Relaxed structures: Pb7SeTe6

Biaxial strain was applied to Pb7SeTe6 in the (001) plane. Positive strain is tensile. Indices refer to the conventional cell of the ordered crystal (C2/m). On the cubic axes of the simpler crystal in which Se and Te aren't told apart, (001) is of the type {331}. The atoms and the rest of the lattice relaxed, so that the only stress is the imposed one.

Pb7SeTe6 (C2/m), -0.8% biaxial strain in the (001) plane, relaxed in PBEsol (VASP):
{"group": "C2/m", "cell": {"a": 19.551, "b": 4.486, "c": 11.146, "beta": 111.99}, "sites": [["Pb", "2b", 0, 0.5, 0], ["Pb", "4i", 0.0682, 0, 0.6998], ["Pb", "4i", 0.1389, 0.5, 0.4331], ["Pb", "4i", 0.2124, 0, 0.1382], ["Se", "2d", 0, 0.5, 0.5], ["Te", "4i", 0.0708, 0, 0.2156], ["Te", "4i", 0.1401, 0.5, 0.9189], ["Te", "4i", 0.2185, 0, 0.6448]]}

Pb7SeTe6 (C2/m), +0.8% biaxial strain in the (001) plane, relaxed in PBEsol (VASP):
{"group": "C2/m", "cell": {"a": 19.867, "b": 4.558, "c": 10.991, "beta": 112.01}, "sites": [["Pb", "2b", 0, 0.5, 0], ["Pb", "4i", 0.068, 0, 0.6999], ["Pb", "4i", 0.139, 0.5, 0.4332], ["Pb", "4i", 0.2127, 0, 0.1386], ["Se", "2d", 0, 0.5, 0.5], ["Te", "4i", 0.0709, 0, 0.2158], ["Te", "4i", 0.1401, 0.5, 0.919], ["Te", "4i", 0.2185, 0, 0.6448]]}

Pb7SeTe6 (C2/m), +1.6% biaxial strain in the (001) plane, relaxed in PBEsol (VASP):
{"group": "C2/m", "cell": {"a": 20.024, "b": 4.595, "c": 10.915, "beta": 112.01}, "sites": [["Pb", "2b", 0, 0.5, 0], ["Pb", "4i", 0.0679, 0, 0.6999], ["Pb", "4i", 0.1391, 0.5, 0.4333], ["Pb", "4i", 0.2128, 0, 0.1388], ["Se", "2d", 0, 0.5, 0.5], ["Te", "4i", 0.0709, 0, 0.2159], ["Te", "4i", 0.1401, 0.5, 0.919], ["Te", "4i", 0.2185, 0, 0.6448]]}

Pb7SeTe6 (C2/m), +1.6% biaxial strain in the (001) plane, other dimensions held, relaxed in PBEsol (VASP):
{"group": "C2/m", "cell": {"a": 20.024, "b": 4.595, "c": 11.093, "beta": 112.31}, "sites": [["Pb", "2b", 0, 0.5, 0], ["Pb", "4i", 0.0679, 0, 0.7003], ["Pb", "4i", 0.139, 0.5, 0.4329], ["Pb", "4i", 0.213, 0, 0.1391], ["Se", "2d", 0, 0.5, 0.5], ["Te", "4i", 0.0709, 0, 0.2157], ["Te", "4i", 0.1403, 0.5, 0.9194], ["Te", "4i", 0.2181, 0, 0.6445]]}
